Relaxed structures: C4S6

In C4S6, every S atom was replaced by O, Se or Te. Each began in the structure of C4S6, and the atoms and the lattice relaxed within its symmetry.

C4S6 (P21/c), relaxed in rVV10 (our DFT code):
{"group": "P2_1/c", "cell": {"a": 5.749, "b": 6.695, "c": 10.43, "beta": 107.97}, "sites": [["C", "4e", 0.075, 0.5073, 0.9603], ["C", "4e", 0.2151, 0.1865, 0.1027], ["S", "4e", 0.0297, 0.7119, 0.852], ["S", "4e", 0.2916, 0.1812, 0.4763], ["S", "4e", 0.3677, 0.5142, 0.678]]}

C4O6 (P21/c), relaxed in rVV10 (our DFT code):
{"group": "P2_1/c", "cell": {"a": 4.725, "b": 5.836, "c": 9.073, "beta": 117.1}, "sites": [["C", "4e", 0.0816, 0.5049, 0.9581], ["C", "4e", 0.2247, 0.1945, 0.1079], ["O", "4e", 0.0073, 0.6966, 0.86], ["O", "4e", 0.2824, 0.1796, 0.492], ["O", "4e", 0.3499, 0.0163, 0.1683]]}

C4O6 (P21/c), relaxed in r2SCAN+D3(BJ) (VASP):
{"group": "P2_1/c", "cell": {"a": 4.702, "b": 5.757, "c": 9.05, "beta": 117.16}, "sites": [["C", "4e", 0.0818, 0.5046, 0.9584], ["C", "4e", 0.2248, 0.1933, 0.1086], ["O", "4e", 0.0064, 0.6974, 0.8602], ["O", "4e", 0.2825, 0.1813, 0.4934], ["O", "4e", 0.35, 0.0132, 0.1695]]}
